Relaxed structures: Mn2FeGa

The outermost plane of Ga on both faces of a (110) film of Mn2FeGa was replaced by Al, In or Sn. The film has 16 atoms in its cell. They relaxed, at the in-plane lattice that an earlier step gave it.

A (110) film of Mn2FeGa, about 8 Å thick, spin-polarized, relaxed in PBEsol (doubtful):
16
Lattice="5.6702 0 0 0 4.0094 0 0 0 19.0142" pbc="T T F"
Ga 1.326 0 6.116
Mn 4.426 0 6.528
Mn 2.709 2.005 6.56
Fe 0.041 2.005 6.71
Fe 2.811 0 8.297
Mn 0.036 0 8.416
Ga 4.233 2.005 8.574
Mn 1.429 2.005 8.705
Mn 4.264 0 10.309
Ga 1.398 0 10.44
Mn 2.871 2.005 10.598
Fe 5.646 2.005 10.717
Fe 2.876 0 12.304
Mn 5.544 0 12.454
Mn 1.591 2.005 12.486
Ga 4.161 2.005 12.898

A (110) film of Mn2FeGa, about 8 Å thick, with Al for the outermost Ga, spin-polarized, relaxed in PBEsol (doubtful):
16
Lattice="5.6702 0 0 0 4.0094 0 0 0 19.6085" pbc="T T F"
Al 1.361 0 6.632
Mn 2.899 2.005 6.73
Mn 4.295 0 6.926
Fe 5.638 2.005 6.896
Fe 2.838 0 8.737
Mn 0.026 0 8.797
Mn 1.379 2.005 8.822
Ga 4.244 2.005 8.855
Ga 1.409 0 10.753
Mn 4.215 0 10.786
Mn 2.862 2.005 10.811
Fe 0.003 2.005 10.872
Fe 2.803 0 12.712
Mn 1.46 2.005 12.682
Mn 0.064 0 12.879
Al 4.197 2.005 12.977

A (110) film of Mn2FeGa, about 8 Å thick, with Sn for the outermost Ga, spin-polarized, relaxed in PBEsol (doubtful):
16
Lattice="5.6702 0 0 0 4.0094 0 0 0 19.6085" pbc="T T F"
Sn 1.371 0 6.293
Mn 2.961 2.005 6.803
Mn 4.282 0 6.862
Fe 5.591 2.005 6.936
Mn 0.013 0 8.721
Fe 2.83 0 8.683
Mn 1.388 2.005 8.868
Ga 4.243 2.005 8.922
Ga 1.408 0 10.687
Mn 4.223 0 10.741
Mn 2.849 2.005 10.887
Fe 5.666 2.005 10.925
Fe 2.756 0 12.672
Mn 1.447 2.005 12.747
Mn 0.126 0 12.806
Sn 4.206 2.005 13.315
